Relaxed structures: ScGe2GaTe5

Biaxial strain was applied to ScGe2GaTe5 in the (0001) plane. Positive strain is tensile. Indices refer to the conventional cell of the ordered crystal (P3m1). The atoms and the rest of the lattice relaxed, so that the only stress is the imposed one.

ScGe2GaTe5 (P3m1), -1% biaxial strain in the (0001) plane, relaxed in rVV10:
{"group": "P3m1", "cell": {"a": 4.135, "c": 17.819}, "sites": [["Ga", "1a", 0, 0, 0.6623], ["Ge", "1b", "1/3", "2/3", 0.099], ["Ge", "1c", "2/3", "1/3", 0.8816], ["Sc", "1a", 0, 0, 0.3238], ["Te", "1a", 0, 0, 0.0099], ["Te", "1b", "1/3", "2/3", 0.4175], ["Te", "1b", "1/3", "2/3", 0.7941], ["Te", "1c", "2/3", "1/3", 0.2244], ["Te", "1c", "2/3", "1/3", 0.5874]]}

ScGe2GaTe5 (P3m1), +1% biaxial strain in the (0001) plane, relaxed in rVV10:
{"group": "P3m1", "cell": {"a": 4.218, "c": 17.327}, "sites": [["Ga", "1a", 0, 0, 0.6624], ["Ge", "1b", "1/3", "2/3", 0.0993], ["Ge", "1c", "2/3", "1/3", 0.8839], ["Sc", "1a", 0, 0, 0.3239], ["Te", "1a", 0, 0, 0.008], ["Te", "1b", "1/3", "2/3", 0.4172], ["Te", "1b", "1/3", "2/3", 0.7945], ["Te", "1c", "2/3", "1/3", 0.2233], ["Te", "1c", "2/3", "1/3", 0.5875]]}

ScGe2GaTe5 (P3m1), +2% biaxial strain in the (0001) plane, relaxed in rVV10:
{"group": "P3m1", "cell": {"a": 4.26, "c": 17.122}, "sites": [["Ga", "1a", 0, 0, 0.6621], ["Ge", "1b", "1/3", "2/3", 0.0995], ["Ge", "1c", "2/3", "1/3", 0.8846], ["Sc", "1a", 0, 0, 0.3241], ["Te", "1a", 0, 0, 0.0076], ["Te", "1b", "1/3", "2/3", 0.4169], ["Te", "1b", "1/3", "2/3", 0.7947], ["Te", "1c", "2/3", "1/3", 0.2231], ["Te", "1c", "2/3", "1/3", 0.5874]]}

ScGe2GaTe5 (P3m1), +2% biaxial strain in the (0001) plane, other dimensions held, relaxed in rVV10:
{"group": "P3m1", "cell": {"a": 4.26, "c": 17.573}, "sites": [["Ga", "1a", 0, 0, 0.6609], ["Ge", "1b", "1/3", "2/3", 0.0989], ["Ge", "1c", "2/3", "1/3", 0.883], ["Sc", "1a", 0, 0, 0.3233], ["Te", "1a", 0, 0, 0.0101], ["Te", "1b", "1/3", "2/3", 0.415], ["Te", "1b", "1/3", "2/3", 0.7961], ["Te", "1c", "2/3", "1/3", 0.2249], ["Te", "1c", "2/3", "1/3", 0.5877]]}
